HgBe4Te5 (I-4m2)

HgBe4Te5 was modelled from HgZn4Te5 (I-4m2; itself made from ZnTe by substitution) by replacing Zn by Be.

We optimised the atoms and lattice with plane-wave PBEsol in GPAW, keeping the symmetry. For comparison we relaxed it with the machine-learned potential SevenNet-l3i5.

Computing times, on virtual CPUs of a shared server
Method | k-points | One run
PBEsol (GPAW) | 9×9×9 | 13 min on 8 CPUs
SevenNet-l3i5 | n/a | 1 s on 1 CPU
One run is the wall time to compute the 10-atom cell from scratch, at fixed geometry with those k-points, plus any analysis of its bands, orbitals and charges, which differs between methods.

Spin-orbit coupling is left out of the properties listed below, though the crystal holds Hg and Te.

Tetragonal, I-4m2 (No. 119), with a = 4.060 Å, c = 29.455 Å
Be 4e (0, 0, 0.2033), 4e (0, 0, 0.3904)
Te 2d (1/2, 0, 1/4), 4f (0, 1/2, 0.1566), 4f (1/2, 0, 0.0641)
Hg 2a (0, 0, 0)

Be has 4 Te at 2.43 to 2.46 Å; Hg has 4 Te at 2.77 Å.

Property | PBEsol | SevenNet-l3i5
Band gap (eV) | 1.22 | n/a
Formation energy (eV/atom) | −0.287 | −0.318
Volume per atom (Å³) | 24.28 | 25.28
Bulk modulus (GPa) | n/a | 44

In PBEsol the gap is indirect; the valence edge is mainly Te p; the conduction edge is mainly Hg s and Te p.

At 0 K, SevenNet-l3i5 finds no imaginary vibration at the zone centre.